Crystal record: TiZn2Si (P4/mmm)

The starting structure is a calculated one from the Alexandria database (agm001225141).

Our DFT code relaxed the cell in r2SCAN, with our DFT code's soft PAW datasets, plane waves to 500 eV, Gaussian smearing of 0.1 eV. A copy was also relaxed with the hybrid HSE06 (our DFT code).

Computing times, on virtual CPUs of a shared Intel Xeon server
Method | k-points | One run
r2SCAN (our DFT code) | 9×9×9 | 32 s on 1 CPU
r2SCAN+D3(BJ)-ATM (our DFT code) | 9×9×9 | 14 s on 1 CPU
HSE06 (our DFT code) | 7×7×7 | 32 s on 2 CPUs
One run is the wall time to compute the 4-atom cell from scratch, at fixed geometry with those k-points, plus any analysis of its bands, orbitals and charges, which differs between methods.

The plasma energy is the unscreened one, from the bands' slopes on the Fermi surface, which was sampled on a fine grid of its own, and not on the k-mesh. It is not the plasmon's energy, which is shifted by transitions between bands. Among metals that have been measured, Drude fits to optical data mostly come within 10% of such values for simple and noble metals. They are up to about 40% lower for transition metals and their compounds, and lower still for strongly correlated ones. The mean over directions is a root mean square. The resistivity is only the part that phonons cause in a perfect, ordered crystal, by the Boltzmann equation with harmonic phonons and no thermal expansion. In tests, half of 74 compounds measured 1.1 to 2 times r2SCAN's value, or 1.2 to 2.1 times PBEsol's, in part from their defects. A quarter measured more, carbides often several times as much, and a few about a third less than was computed. The mean over directions is the inverse of the mean conductivity, and is near a polycrystal's value. HSE06 tends to make a metal's bands too wide and its moments too large, so a GGA is often nearer to measurement.

data_TiZn2Si
_symmetry_space_group_name_H-M 'P4/mmm'
_symmetry_Int_Tables_number 123
_cell_length_a 3.76
_cell_length_b 3.76
_cell_length_c 3.965
_cell_angle_alpha 90
_cell_angle_beta 90
_cell_angle_gamma 90
loop_
_atom_site_label
_atom_site_fract_x
_atom_site_fract_y
_atom_site_fract_z
Si1 0.5 0.5 0
Ti1 0 0 0
Zn1 0 0.5 0.5

Property | r2SCAN | HSE06
Formation energy (eV/atom) | −0.332 | −0.319
Volume per atom (Å³) | 14.02 | 14.20
Resistivity from phonons at 300 K (mean over directions), in μΩ cm | 8.20 | n/a
Drude plasma energy (mean over directions), in eV | 5.18 | n/a

It has no band gap in r2SCAN, and the states at the Fermi level are mainly Ti d. It has none in HSE06 either. VdW-DF2 in the program VASP disagrees on the formation energy, giving −0.098 eV/atom.

At 0 K, r2SCAN finds no imaginary vibration in a supercell of 192 atoms.